Trigonal Sc3In3SnSe8 from first principles

This crystal was derived from Sc3In3HfSe8 (R-3m) by replacing Hf by Sn.

How was it computed?
PBEsol: plane-wave DFT (GPAW), gave the structure
MACE-MPA-0: machine-learned potential, relaxed for itself
r2SCAN: meta-GGA DFT (VASP), relaxed for itself
BEEF-vdW: plane-wave DFT (VASP), relaxed for itself

Computing times, on virtual CPUs of a shared Intel Xeon server
Method | k-points | One run
PBEsol (GPAW) | 5×5×5 | 2.7 min on 8 CPUs
BEEF-vdW (VASP) | 5×5×5 | not given
r2SCAN (VASP) | 5×5×5 | not given
HSE06 (VASP) | 3×3×3 | not given
MACE-MPA-0 | n/a | under 1 s on 1 CPU
One run is the wall time to compute the 15-atom cell from scratch, at fixed geometry with those k-points, plus any analysis of its bands, orbitals and charges, which differs between methods.

BEEF-vdW is a GGA with nonlocal correlation for dispersion forces, fitted with surface chemistry in mind. The density of states is a broadened average over interpolated bands, and can be 20% or more from the value at the Fermi level itself.

Where are the atoms?
data_Sc3In3SnSe8
_symmetry_space_group_name_H-M 'R-3m'
_symmetry_Int_Tables_number 166
_cell_length_a 7.78
_cell_length_b 7.78
_cell_length_c 21.905
_cell_angle_alpha 90
_cell_angle_beta 90
_cell_angle_gamma 120
loop_
_atom_site_label
_atom_site_fract_x
_atom_site_fract_y
_atom_site_fract_z
Sc1 0 0.5 0.5
Se1 0 0 0.2363
Se2 0.1622 0.3245 0.0973
In1 0 0.5 0
Sn1 0 0 0.5

What does the calculation predict?
Property | PBEsol | MACE-MPA-0 | r2SCAN | BEEF-vdW
Formation energy (eV/atom) | −1.004 | −1.024 | n/a | −1.031
Volume per atom (Å³) | 25.52 | 27.79 | 27.05 | 28.29
Bulk modulus (GPa) | 39 | 32 | n/a | n/a
Density of states within 0.4 eV of E_F (states/eV per atom) | 0.22 | n/a | 0.14 | 0.17
Shear modulus (GPa) | 23 | 19 | n/a | n/a
Debye temperature from elasticity (K) | 233 | 214 | n/a | n/a

It has no band gap in PBEsol.

What is known of its stability?
At 0 K, MACE-MPA-0 finds no imaginary vibration at the zone centre.